Relaxed structures: Ag11CuSn4

Biaxial strain was applied to Ag11CuSn4 in the (010) plane. Positive strain is tensile. Indices refer to the conventional cell of the ordered crystal (Fmm2). The atoms and the rest of the lattice relaxed, so that the only stress is the imposed one.

Ag11CuSn4 (Fmm2), -3% biaxial strain in the (010) plane, relaxed in r2SCAN:
{"group": "Fmm2", "cell": {"a": 9.264, "b": 12.372, "c": 10.091}, "sites": [["Ag", "4a", 0, 0, 0.4126], ["Ag", "8b", 0.25, 0.25, 0.0894], ["Ag", "8c", 0, 0.1197, 0.6678], ["Ag", "8c", 0, 0.1259, 0.1657], ["Ag", "16e", 0.2465, 0.1219, 0.8346], ["Cu", "4a", 0, 0, 0.9172], ["Sn", "8c", 0, 0.2479, 0.9114], ["Sn", "8d", 0.2433, 0, 0.0816]]}

Ag11CuSn4 (Fmm2), -3% biaxial strain in the (010) plane, relaxed in PBE:
{"group": "Fmm2", "cell": {"a": 9.394, "b": 12.484, "c": 10.189}, "sites": [["Ag", "4a", 0, 0, 0.588], ["Ag", "8b", 0.25, 0.25, 0.4102], ["Ag", "8c", 0, 0.12, 0.3321], ["Ag", "8c", 0, 0.1255, 0.8347], ["Ag", "16e", 0.2467, 0.1223, 0.1653], ["Cu", "4a", 0, 0, 0.0854], ["Sn", "8c", 0, 0.2481, 0.0872], ["Sn", "8d", 0.2438, 0, 0.9186]]}

Ag11CuSn4 (Fmm2), -1.5% biaxial strain in the (010) plane, relaxed in r2SCAN:
{"group": "Fmm2", "cell": {"a": 9.407, "b": 12.115, "c": 10.247}, "sites": [["Ag", "4a", 0, 0, 0.4138], ["Ag", "8b", 0.25, 0.25, 0.0885], ["Ag", "8c", 0, 0.1204, 0.6695], ["Ag", "8c", 0, 0.1254, 0.1676], ["Ag", "16e", 0.2473, 0.1227, 0.8328], ["Cu", "4a", 0, 0, 0.9166], ["Sn", "8c", 0, 0.2464, 0.9141], ["Sn", "8d", 0.2436, 0, 0.0795]]}

Ag11CuSn4 (Fmm2), -1.5% biaxial strain in the (010) plane, relaxed in PBE:
{"group": "Fmm2", "cell": {"a": 9.539, "b": 12.223, "c": 10.346}, "sites": [["Ag", "4a", 0, 0, 0.4131], ["Ag", "8b", 0.25, 0.25, 0.089], ["Ag", "8c", 0, 0.1207, 0.6696], ["Ag", "8c", 0, 0.1252, 0.1674], ["Ag", "16e", 0.2472, 0.123, 0.8329], ["Cu", "4a", 0, 0, 0.9138], ["Sn", "8c", 0, 0.2467, 0.9155], ["Sn", "8d", 0.2439, 0, 0.0793]]}

Ag11CuSn4 (Fmm2), +1.5% biaxial strain in the (010) plane, relaxed in r2SCAN:
{"group": "Fmm2", "cell": {"a": 9.694, "b": 11.713, "c": 10.559}, "sites": [["Ag", "4a", 0, 0, 0.415], ["Ag", "8b", 0.25, 0.25, 0.0888], ["Ag", "8c", 0, 0.1219, 0.6712], ["Ag", "8c", 0, 0.125, 0.1709], ["Ag", "16e", 0.2481, 0.1238, 0.8305], ["Cu", "4a", 0, 0, 0.9118], ["Sn", "8c", 0, 0.2434, 0.9179], ["Sn", "8d", 0.2429, 0, 0.0767]]}

Ag11CuSn4 (Fmm2), +1.5% biaxial strain in the (010) plane, relaxed in PBE:
{"group": "Fmm2", "cell": {"a": 9.829, "b": 11.822, "c": 10.662}, "sites": [["Ag", "4a", 0, 0, 0.4143], ["Ag", "8b", 0.25, 0.25, 0.0892], ["Ag", "8c", 0, 0.122, 0.6711], ["Ag", "8c", 0, 0.125, 0.1712], ["Ag", "16e", 0.2479, 0.124, 0.8306], ["Cu", "4a", 0, 0, 0.9089], ["Sn", "8c", 0, 0.2438, 0.9197], ["Sn", "8d", 0.243, 0, 0.076]]}

Ag11CuSn4 (Fmm2), +3% biaxial strain in the (010) plane, relaxed in r2SCAN:
{"group": "Fmm2", "cell": {"a": 9.837, "b": 11.571, "c": 10.715}, "sites": [["Ag", "4a", 0, 0, 0.4147], ["Ag", "8b", 0.25, 0.25, 0.0899], ["Ag", "8c", 0, 0.1224, 0.6714], ["Ag", "8c", 0, 0.125, 0.1725], ["Ag", "16e", 0.2481, 0.1241, 0.83], ["Cu", "4a", 0, 0, 0.9079], ["Sn", "8c", 0, 0.2423, 0.9198], ["Sn", "8d", 0.2421, 0, 0.0751]]}

Ag11CuSn4 (Fmm2), +3% biaxial strain in the (010) plane, relaxed in PBE:
{"group": "Fmm2", "cell": {"a": 9.975, "b": 11.679, "c": 10.819}, "sites": [["Ag", "4a", 0, 0, 0.4144], ["Ag", "8b", 0.25, 0.25, 0.0902], ["Ag", "8c", 0, 0.1225, 0.6712], ["Ag", "8c", 0, 0.1249, 0.1728], ["Ag", "16e", 0.2479, 0.1243, 0.8301], ["Cu", "4a", 0, 0, 0.9052], ["Sn", "8c", 0, 0.2427, 0.9215], ["Sn", "8d", 0.2421, 0, 0.0743]]}

Ag11CuSn4 (Fmm2), +3% biaxial strain in the (010) plane, other dimensions held, relaxed in r2SCAN:
{"group": "Fmm2", "cell": {"a": 9.837, "b": 11.89, "c": 10.715}, "sites": [["Ag", "4a", 0, 0, 0.414], ["Ag", "8b", 0.25, 0.25, 0.0906], ["Ag", "8c", 0, 0.1216, 0.6712], ["Ag", "8c", 0, 0.1252, 0.1718], ["Ag", "16e", 0.2479, 0.1236, 0.8305], ["Cu", "4a", 0, 0, 0.9082], ["Sn", "8c", 0, 0.2426, 0.9185], ["Sn", "8d", 0.242, 0, 0.0758]]}

Ag11CuSn4 (Fmm2), +3% biaxial strain in the (010) plane, other dimensions held, relaxed in PBE:
{"group": "Fmm2", "cell": {"a": 9.975, "b": 11.991, "c": 10.819}, "sites": [["Ag", "4a", 0, 0, 0.4137], ["Ag", "8b", 0.25, 0.25, 0.0908], ["Ag", "8c", 0, 0.1218, 0.6707], ["Ag", "8c", 0, 0.1252, 0.1723], ["Ag", "16e", 0.2477, 0.1239, 0.8306], ["Cu", "4a", 0, 0, 0.9048], ["Sn", "8c", 0, 0.243, 0.9204], ["Sn", "8d", 0.2418, 0, 0.0752]]}
